Relaxed structures: ZrTiV3Ir

In ZrTiV3Ir, every Ir atom was replaced by Fe, Co, Ni or Pt. Each began in the structure of ZrTiV3Ir, and the atoms and the lattice relaxed within its symmetry.

ZrTiV3Ir (R3m), relaxed in r2SCAN+rVV10:
{"group": "R3m", "cell": {"a": 5.072, "c": 12.588}, "sites": [["Ir", "3a", 0, 0, 0.0004], ["Ti", "3a", 0, 0, 0.6244], ["V", "9b", 0.0006, 0.5003, 0.5005], ["Zr", "3a", 0, 0, 0.3738]]}

ZrTiV3Ir (R3m), relaxed in HSE03:
{"group": "R3m", "cell": {"a": 5.071, "c": 12.544}, "sites": [["Ir", "3a", 0, 0, 0.9996], ["Ti", "3a", 0, 0, 0.3759], ["V", "9b", 0.167, 0.334, 0.8328], ["Zr", "3a", 0, 0, 0.6259]]}

ZrTiV3Fe (R3m), relaxed in PBEsol:
{"group": "R3m", "cell": {"a": 5.069, "c": 11.746}, "sites": [["Fe", "3a", 0, 0, 0.0005], ["Ti", "3a", 0, 0, 0.6255], ["V", "9b", 0.0012, 0.5006, 0.5001], ["Zr", "3a", 0, 0, 0.3737]]}

ZrTiV3Fe (R3m), relaxed in r2SCAN+rVV10:
{"group": "R3m", "cell": {"a": 5.118, "c": 11.721}, "sites": [["Fe", "3a", 0, 0, 0.0004], ["Ti", "3a", 0, 0, 0.6254], ["V", "9b", 0.0013, 0.5006, 0.5001], ["Zr", "3a", 0, 0, 0.3739]]}

ZrTiV3Fe (R3m), relaxed in HSE03:
{"group": "R3m", "cell": {"a": 5.171, "c": 11.449}, "sites": [["Fe", "3a", 0, 0, 0.0004], ["Ti", "3a", 0, 0, 0.627], ["V", "9b", 0.0015, 0.5007, 0.4994], ["Zr", "3a", 0, 0, 0.3744]]}

ZrTiV3Fe (R3m), relaxed in HSE06:
{"group": "R3m", "cell": {"a": 5.174, "c": 11.426}, "sites": [["Fe", "3a", 0, 0, 0.0004], ["Ti", "3a", 0, 0, 0.6274], ["V", "9b", 0.0015, 0.5007, 0.4992], ["Zr", "3a", 0, 0, 0.3745]]}

ZrTiV3Co (R3m), relaxed in PBEsol:
{"group": "R3m", "cell": {"a": 4.99, "c": 12.141}, "sites": [["Co", "3a", 0, 0, 0.0006], ["Ti", "3a", 0, 0, 0.6253], ["V", "9b", 0.001, 0.5005, 0.5004], ["Zr", "3a", 0, 0, 0.373]]}

ZrTiV3Co (R3m), relaxed in r2SCAN+rVV10:
{"group": "R3m", "cell": {"a": 5.035, "c": 12.134}, "sites": [["Co", "3a", 0, 0, 0.0005], ["Ti", "3a", 0, 0, 0.625], ["V", "9b", 0.0011, 0.5005, 0.5004], ["Zr", "3a", 0, 0, 0.3734]]}

ZrTiV3Co (R3m), relaxed in HSE03:
{"group": "R3m", "cell": {"a": 5.063, "c": 11.962}, "sites": [["Co", "3a", 0, 0, 0.0005], ["Ti", "3a", 0, 0, 0.6245], ["V", "9b", 0.001, 0.5005, 0.5003], ["Zr", "3a", 0, 0, 0.3742]]}

ZrTiV3Co (R3m), relaxed in HSE06:
{"group": "R3m", "cell": {"a": 5.063, "c": 11.942}, "sites": [["Co", "3a", 0, 0, 0.0004], ["Ti", "3a", 0, 0, 0.6244], ["V", "9b", 0.001, 0.5005, 0.5003], ["Zr", "3a", 0, 0, 0.3744]]}

ZrTiV3Ni (R3m), relaxed in PBEsol:
{"group": "R3m", "cell": {"a": 4.903, "c": 12.632}, "sites": [["Ni", "3a", 0, 0, 0.0008], ["Ti", "3a", 0, 0, 0.6253], ["V", "9b", 0.0013, 0.5007, 0.5008], ["Zr", "3a", 0, 0, 0.3714]]}

ZrTiV3Ni (R3m), relaxed in r2SCAN+rVV10:
{"group": "R3m", "cell": {"a": 4.939, "c": 12.661}, "sites": [["Ni", "3a", 0, 0, 0.0008], ["Ti", "3a", 0, 0, 0.6251], ["V", "9b", 0.0014, 0.5007, 0.5009], ["Zr", "3a", 0, 0, 0.3715]]}

ZrTiV3Ni (R3m), relaxed in HSE03:
{"group": "R3m", "cell": {"a": 4.925, "c": 12.708}, "sites": [["Ni", "3a", 0, 0, 0.9988], ["Ti", "3a", 0, 0, 0.3758], ["V", "9b", 0.1675, 0.3351, 0.8322], ["Zr", "3a", 0, 0, 0.6289]]}

ZrTiV3Ni (R3m), relaxed in HSE06:
{"group": "R3m", "cell": {"a": 4.922, "c": 12.696}, "sites": [["Ni", "3a", 0, 0, 0.9987], ["Ti", "3a", 0, 0, 0.3759], ["V", "9b", 0.1676, 0.3353, 0.8321], ["Zr", "3a", 0, 0, 0.629]]}

ZrTiV3Pt (R3m), relaxed in PBEsol:
{"group": "R3m", "cell": {"a": 4.966, "c": 13.009}, "sites": [["Pt", "3a", 0, 0, 0.9992], ["Ti", "3a", 0, 0, 0.3761], ["V", "9b", 0.1669, 0.3339, 0.8323], ["Zr", "3a", 0, 0, 0.6279]]}

ZrTiV3Pt (R3m), relaxed in r2SCAN+rVV10:
{"group": "R3m", "cell": {"a": 5.003, "c": 13.016}, "sites": [["Pt", "3a", 0, 0, 0.0008], ["Ti", "3a", 0, 0, 0.6237], ["V", "9b", 0.0008, 0.5004, 0.501], ["Zr", "3a", 0, 0, 0.3724]]}

ZrTiV3Pt (R3m), relaxed in HSE03:
{"group": "R3m", "cell": {"a": 4.994, "c": 13.02}, "sites": [["Pt", "3a", 0, 0, 0.0012], ["Ti", "3a", 0, 0, 0.6228], ["V", "9b", 0.001, 0.5005, 0.5012], ["Zr", "3a", 0, 0, 0.3723]]}

ZrTiV3Pt (R3m), relaxed in HSE06:
{"group": "R3m", "cell": {"a": 4.992, "c": 13.007}, "sites": [["Pt", "3a", 0, 0, 0.0012], ["Ti", "3a", 0, 0, 0.6228], ["V", "9b", 0.0011, 0.5006, 0.5013], ["Zr", "3a", 0, 0, 0.3722]]}

ZrTiV3Ni (R3m), held on the lattice of ZrTiV3Ir, relaxed in r2SCAN:
{"group": "R3m", "cell": {"a": 5.086, "c": 12.614}, "sites": [["Ni", "3a", 0, 0, 0.9993], ["Ti", "3a", 0, 0, 0.3752], ["V", "9b", 0.1675, 0.335, 0.8327], ["Zr", "3a", 0, 0, 0.6273]]}

ZrTiV3Ni (R3m), held on the lattice of ZrTiV3Ir, relaxed in PBEsol:
{"group": "R3m", "cell": {"a": 5.034, "c": 12.579}, "sites": [["Ni", "3a", 0, 0, 0.9993], ["Ti", "3a", 0, 0, 0.3748], ["V", "9b", 0.1675, 0.3349, 0.8327], ["Zr", "3a", 0, 0, 0.6277]]}

ZrTiV3Ni (R3m), held on the lattice of ZrTiV3Ir, relaxed in r2SCAN+rVV10:
{"group": "R3m", "cell": {"a": 5.072, "c": 12.587}, "sites": [["Ni", "3a", 0, 0, 0.0007], ["Ti", "3a", 0, 0, 0.6249], ["V", "9b", 0.0016, 0.5008, 0.5006], ["Zr", "3a", 0, 0, 0.3726]]}

ZrTiV3Ni (R3m), held on the lattice of ZrTiV3Ir, relaxed in HSE03:
{"group": "R3m", "cell": {"a": 5.071, "c": 12.545}, "sites": [["Ni", "3a", 0, 0, 0.001], ["Ti", "3a", 0, 0, 0.624], ["V", "9b", 0.0023, 0.5011, 0.5007], ["Zr", "3a", 0, 0, 0.3729]]}

ZrTiV3Ni (R3m), held on the lattice of ZrTiV3Ir, relaxed in HSE06:
{"group": "R3m", "cell": {"a": 5.072, "c": 12.521}, "sites": [["Ni", "3a", 0, 0, 0.0011], ["Ti", "3a", 0, 0, 0.6238], ["V", "9b", 0.0025, 0.5013, 0.5007], ["Zr", "3a", 0, 0, 0.3729]]}
